Relaxed structures: MgLa5Sc2

In MgLa5Sc2, one Mg atom in 4 was replaced by Mn or In. All runs used one cell of 32 atoms, in which the atoms and the lattice relaxed.

MgLa5Sc2 (I4mm), relaxed in HISS (doubtful: it relaxed to a cell whose proportions differ from the given one's by over 8%):
{"group": "I4mm", "cell": {"a": 7.46, "c": 9.535}, "sites": [["La", "2a", 0, 0, 0.9424], ["La", "8c", 0.2258, 0.2258, 0.2405], ["Mg", "2a", 0, 0, 0.5141], ["Sc", "4b", 0, 0.5, 0.4893]]}

MgLa5Sc2 (I4mm), relaxed in HSE06 (doubtful: it relaxed to a cell whose proportions differ from the given one's by over 8%):
{"group": "I4mm", "cell": {"a": 7.364, "c": 9.565}, "sites": [["La", "2a", 0, 0, 0.9465], ["La", "8c", 0.2271, 0.2271, 0.2406], ["Mg", "2a", 0, 0, 0.5112], ["Sc", "4b", 0, 0.5, 0.4884]]}

Mn substituting for Mg in MgLa5Sc2 (I4mm), 1 in 4, spin-polarized, relaxed in PBEsol:
{"group": "I4mm", "cell": {"a": 9.824, "c": 19.647}, "sites": [["La", "2a", 0, 0, 0.4948], ["La", "2a", 0, 0, 0.9914], ["La", "4b", 0, 0.5, 0.2431], ["La", "8d", 0, 0.2419, 0.1202], ["La", "8d", 0, 0.2433, 0.367], ["La", "8d", 0, 0.2486, 0.62], ["La", "8d", 0, 0.2504, 0.8673], ["Mg", "2a", 0, 0, 0.744], ["Mg", "4b", 0, 0.5, 0.494], ["Mn", "2a", 0, 0, 0.2439], ["Sc", "8c", 0.2402, 0.2402, 0.2435], ["Sc", "8c", 0.25, 0.25, 0.9935]]}

In substituting for Mg in MgLa5Sc2 (I4mm), 1 in 4, relaxed in PBEsol:
{"group": "I4mm", "cell": {"a": 9.801, "c": 19.881}, "sites": [["In", "2a", 0, 0, 0.2438], ["La", "2a", 0, 0, 0.4962], ["La", "2a", 0, 0, 0.9903], ["La", "4b", 0, 0.5, 0.2432], ["La", "8d", 0, 0.243, 0.118], ["La", "8d", 0, 0.2445, 0.3692], ["La", "8d", 0, 0.2492, 0.621], ["La", "8d", 0, 0.2506, 0.8662], ["Mg", "2a", 0, 0, 0.7439], ["Mg", "4b", 0, 0.5, 0.4939], ["Sc", "8c", 0.2389, 0.2389, 0.2435], ["Sc", "8c", 0.25, 0.25, 0.9935]]}

In substituting for Mg in MgLa5Sc2 (I4mm), 1 in 4, relaxed in r2SCAN (doubtful: the cells may differ in a second way, such as a distortion that only some of them made, so their differences needn't come from the stated change):
{"group": "I4mm", "cell": {"a": 9.997, "c": 20.469}, "sites": [["In", "2a", 0, 0, 0.2436], ["La", "2a", 0, 0, 0.4971], ["La", "2a", 0, 0, 0.9901], ["La", "4b", 0, 0.5, 0.2436], ["La", "8d", 0, 0.2409, 0.3697], ["La", "8d", 0, 0.241, 0.1174], ["La", "8d", 0, 0.2495, 0.8652], ["La", "8d", 0, 0.2496, 0.6219], ["Mg", "2a", 0, 0, 0.7436], ["Mg", "4b", 0, 0.5, 0.4936], ["Sc", "8c", 0.2359, 0.2359, 0.2436], ["Sc", "8c", 0.25, 0.25, 0.9936]]}

In substituting for Mg in MgLa5Sc2 (I4mm), 1 in 4, relaxed in HISS (doubtful: the cells may differ in a second way, such as a distortion that only some of them made, so their differences needn't come from the stated change):
{"group": "I4mm", "cell": {"a": 10.298, "c": 20.321}, "sites": [["In", "2a", 0, 0, 0.2438], ["La", "2a", 0, 0, 0.5008], ["La", "2a", 0, 0, 0.9854], ["La", "4b", 0, 0.5, 0.2429], ["La", "8d", 0, 0.2341, 0.1164], ["La", "8d", 0, 0.2365, 0.3708], ["La", "8d", 0, 0.2484, 0.6248], ["La", "8d", 0, 0.25, 0.8624], ["Mg", "2a", 0, 0, 0.744], ["Mg", "4b", 0, 0.5, 0.494], ["Sc", "8c", 0.2322, 0.2322, 0.2435], ["Sc", "8c", 0.25, 0.25, 0.4938]]}

In substituting for Mg in MgLa5Sc2 (I4mm), 1 in 4, relaxed in HSE06 (doubtful: the cells may differ in a second way, such as a distortion that only some of them made, so their differences needn't come from the stated change):
{"group": "I4mm", "cell": {"a": 10.174, "c": 20.227}, "sites": [["In", "2a", 0, 0, 0.2442], ["La", "2a", 0, 0, 0.4976], ["La", "2a", 0, 0, 0.9876], ["La", "4b", 0, 0.5, 0.2425], ["La", "8d", 0, 0.2383, 0.1174], ["La", "8d", 0, 0.2422, 0.37], ["La", "8d", 0, 0.2479, 0.6226], ["La", "8d", 0, 0.2509, 0.8647], ["Mg", "2a", 0, 0, 0.7442], ["Mg", "4b", 0, 0.5, 0.4942], ["Sc", "8c", 0.2362, 0.2362, 0.2435], ["Sc", "8c", 0.2499, 0.2499, 0.4936]]}
